Relaxed structures: SrMg2Rh

Films of SrMg2Rh with (001) faces were cut to different thicknesses. Each has the bulk's composition, and bare surfaces. Indices refer to the conventional cell of the ordered crystal (Cmcm). The in-plane lattice was held at the bulk's, and all atoms relaxed.

SrMg2Rh (Cmcm), relaxed in SOGGA (VASP):
{"group": "Cmcm", "cell": {"a": 4.293, "b": 10.964, "c": 8.026}, "sites": [["Mg", "8f", 0, 0.3326, 0.5616], ["Rh", "4c", 0, 0.2301, 0.25], ["Sr", "4c", 0, 0.0541, 0.75]]}

SrMg2Rh (Cmcm), relaxed in r2SCAN+SOC (our DFT code):
{"group": "Cmcm", "cell": {"a": 4.326, "b": 11.225, "c": 8.075}, "sites": [["Mg", "8f", 0, 0.3277, 0.5634], ["Rh", "4c", 0, 0.231, 0.25], ["Sr", "4c", 0, 0.0517, 0.75]]}

The (001) surface of SrMg2Rh (Cmcm), 4.0 Å film, relaxed in r2SCAN (our DFT code):
4
Lattice="6.0159 0.037 0 -1.5796 4.0265 0 0 0 16.01" pbc="T T F"
Mg 1.053 2.736 6.522
Rh 2.214 0.869 8.005
Sr 3.879 3.845 8.005
Mg 1.053 2.736 9.488

The (001) surface of SrMg2Rh (Cmcm), 4.0 Å film, relaxed in PBEsol (our DFT code):
4
Lattice="5.8966 0.0045 0 -1.5698 4.0016 0 0 0 16.01" pbc="T T F"
Mg 1.004 2.702 6.515
Rh 2.199 0.863 8.005
Sr 3.775 3.79 8.005
Mg 1.004 2.702 9.495

The (001) surface of SrMg2Rh (Cmcm), 4.0 Å film, relaxed in SOGGA (VASP):
4
Lattice="5.8862 0.0035 0 -1.5677 3.9963 0 0 0 16.01" pbc="T T F"
Mg 0.998 2.697 6.515
Rh 2.205 0.865 8.005
Sr 3.765 3.783 8.005
Mg 0.998 2.697 9.495

The (001) surface of SrMg2Rh (Cmcm), 4.0 Å film, relaxed in r2SCAN+SOC (our DFT code):
4
Lattice="6.0155 0.0365 0 -1.5798 4.0269 0 0 0 16.01" pbc="T T F"
Mg 1.052 2.736 6.523
Rh 2.215 0.869 8.005
Sr 3.878 3.845 8.005
Mg 1.052 2.736 9.487

The (001) surface of SrMg2Rh (Cmcm), 8.0 Å film, relaxed in r2SCAN (our DFT code):
8
Lattice="6.0159 0.037 0 -1.5796 4.0265 0 0 0 20.0093" pbc="T T F"
Mg 1.059 2.738 6.57
Sr 3.868 3.84 7.945
Rh 2.299 0.902 8.043
Mg 0.991 2.712 9.536
Mg 3.445 1.351 10.473
Rh 2.137 3.161 11.967
Sr 0.568 0.223 12.064
Mg 3.378 1.325 13.44

The (001) surface of SrMg2Rh (Cmcm), 8.0 Å film, relaxed in PBEsol (our DFT code):
8
Lattice="5.8966 0.0045 0 -1.5698 4.0016 0 0 0 20.0093" pbc="T T F"
Mg 0.982 2.694 6.562
Rh 2.253 0.884 8.042
Sr 3.746 3.778 7.955
Mg 0.922 2.671 9.547
Mg 3.404 1.336 10.462
Rh 2.073 3.122 11.967
Sr 0.581 0.228 12.055
Mg 3.345 1.312 13.447

The (001) surface of SrMg2Rh (Cmcm), 8.0 Å film, relaxed in SOGGA (VASP):
8
Lattice="5.8862 0.0035 0 -1.5677 3.9963 0 0 0 20.0093" pbc="T T F"
Mg 0.971 2.686 6.563
Rh 2.252 0.883 8.042
Sr 3.733 3.77 7.958
Mg 0.911 2.663 9.548
Mg 3.408 1.337 10.461
Rh 2.067 3.116 11.967
Sr 0.586 0.23 12.051
Mg 3.348 1.313 13.446

The (001) surface of SrMg2Rh (Cmcm), 8.0 Å film, relaxed in r2SCAN+SOC (our DFT code):
8
Lattice="6.0155 0.0365 0 -1.5798 4.0269 0 0 0 20.0093" pbc="T T F"
Mg 1.056 2.738 6.568
Sr 3.867 3.84 7.944
Rh 2.298 0.901 8.042
Mg 0.991 2.712 9.537
Mg 3.444 1.351 10.473
Rh 2.138 3.162 11.968
Sr 0.569 0.223 12.065
Mg 3.379 1.326 13.442

The (001) surface of SrMg2Rh (Cmcm), 12.0 Å film, relaxed in r2SCAN (our DFT code):
12
Lattice="6.0159 0.037 0 -1.5796 4.0265 0 0 0 24.0086" pbc="T T F"
Mg 1.1 2.754 6.563
Sr 3.892 3.85 7.93
Rh 2.331 0.914 8.042
Mg 0.965 2.702 9.518
Mg 3.414 1.339 10.499
Sr 0.528 0.207 12.004
Rh 2.013 3.113 12.004
Mg 3.414 1.339 13.509
Mg 0.965 2.702 14.491
Rh 2.331 0.914 15.967
Sr 3.892 3.85 16.078
Mg 1.1 2.754 17.445

The (001) surface of SrMg2Rh (Cmcm), 12.0 Å film, relaxed in PBEsol (our DFT code):
12
Lattice="5.8966 0.0045 0 -1.5698 4.0016 0 0 0 24.0086" pbc="T T F"
Mg 1.032 2.714 6.567
Sr 3.779 3.791 7.952
Rh 2.29 0.898 8.051
Mg 0.902 2.662 9.535
Mg 3.386 1.328 10.493
Sr 0.541 0.212 12.004
Rh 1.97 3.082 12.004
Mg 3.386 1.328 13.515
Mg 0.902 2.662 14.474
Rh 2.29 0.898 15.958
Sr 3.779 3.791 16.056
Mg 1.032 2.714 17.442

The (001) surface of SrMg2Rh (Cmcm), 12.0 Å film, relaxed in SOGGA (VASP):
12
Lattice="5.8862 0.0035 0 -1.5677 3.9963 0 0 0 24.0086" pbc="T T F"
Mg 1.022 2.706 6.567
Sr 3.767 3.784 7.956
Rh 2.289 0.898 8.051
Mg 0.894 2.656 9.537
Mg 3.39 1.33 10.493
Sr 0.546 0.214 12.004
Rh 1.969 3.078 12.004
Mg 3.39 1.33 13.516
Mg 0.894 2.656 14.472
Rh 2.289 0.898 15.958
Sr 3.767 3.784 16.053
Mg 1.022 2.706 17.442

The (001) surface of SrMg2Rh (Cmcm), 12.0 Å film, relaxed in r2SCAN+SOC (our DFT code):
12
Lattice="6.0155 0.0365 0 -1.5798 4.0269 0 0 0 24.0086" pbc="T T F"
Mg 1.098 2.754 6.563
Sr 3.891 3.85 7.929
Rh 2.329 0.914 8.042
Mg 0.966 2.702 9.518
Mg 3.415 1.34 10.499
Sr 0.53 0.208 12.004
Rh 2.014 3.113 12.004
Mg 3.415 1.34 13.51
Mg 0.966 2.702 14.491
Rh 2.329 0.914 15.967
Sr 3.891 3.85 16.08
Mg 1.098 2.754 17.446

The (001) surface of SrMg2Rh (Cmcm), 16.0 Å film, relaxed in r2SCAN (our DFT code):
16
Lattice="6.0159 0.037 0 -1.5796 4.0265 0 0 0 28.0079" pbc="T T F"
Mg 1.084 2.748 6.56
Sr 3.893 3.85 7.924
Rh 2.333 0.915 8.04
Mg 0.992 2.712 9.515
Mg 3.441 1.35 10.484
Sr 0.559 0.219 11.985
Rh 2.047 3.126 12.023
Mg 3.448 1.353 13.495
Mg 0.988 2.711 14.512
Rh 2.39 0.937 15.985
Sr 3.877 3.844 16.023
Mg 0.996 2.714 17.524
Mg 3.444 1.351 18.493
Rh 2.103 3.148 19.968
Sr 0.543 0.213 20.084
Mg 3.353 1.315 21.448

The (001) surface of SrMg2Rh (Cmcm), 16.0 Å film, relaxed in PBEsol (our DFT code):
16
Lattice="5.8966 0.0045 0 -1.5698 4.0016 0 0 0 28.0079" pbc="T T F"
Mg 1.005 2.703 6.568
Sr 3.767 3.786 7.951
Rh 2.281 0.895 8.053
Mg 0.913 2.667 9.538
Mg 3.397 1.333 10.483
Sr 0.56 0.22 11.993
Rh 1.99 3.089 12.027
Mg 3.411 1.338 13.508
Mg 0.916 2.668 14.5
Rh 2.337 0.917 15.981
Sr 3.767 3.786 16.015
Mg 0.93 2.674 17.525
Mg 3.414 1.339 18.47
Rh 2.046 3.111 19.955
Sr 0.56 0.22 20.057
Mg 3.322 1.303 21.44

The (001) surface of SrMg2Rh (Cmcm), 16.0 Å film, relaxed in SOGGA (VASP):
16
Lattice="5.8862 0.0035 0 -1.5677 3.9963 0 0 0 28.0079" pbc="T T F"
Mg 1.012 2.703 6.568
Sr 3.769 3.784 7.956
Rh 2.294 0.9 8.054
Mg 0.918 2.666 9.54
Mg 3.408 1.337 10.486
Sr 0.57 0.224 11.991
Rh 1.992 3.087 12.029
Mg 3.415 1.34 13.511
Mg 0.903 2.66 14.497
Rh 2.326 0.912 15.979
Sr 3.748 3.776 16.016
Mg 0.91 2.663 17.522
Mg 3.4 1.334 18.468
Rh 2.024 3.1 19.954
Sr 0.549 0.215 20.052
Mg 3.306 1.297 21.44

The (001) surface of SrMg2Rh (Cmcm), 16.0 Å film, relaxed in r2SCAN+SOC (our DFT code):
16
Lattice="6.0155 0.0365 0 -1.5798 4.0269 0 0 0 28.0079" pbc="T T F"
Mg 1.085 2.749 6.554
Sr 3.894 3.851 7.92
Rh 2.335 0.916 8.036
Mg 0.993 2.713 9.512
Mg 3.44 1.349 10.481
Sr 0.559 0.219 11.983
Rh 2.045 3.126 12.021
Mg 3.447 1.352 13.495
Mg 0.989 2.711 14.513
Rh 2.39 0.938 15.987
Sr 3.877 3.844 16.025
Mg 0.996 2.714 17.527
Mg 3.443 1.351 18.496
Rh 2.101 3.148 19.972
Sr 0.542 0.213 20.088
Mg 3.35 1.314 21.454
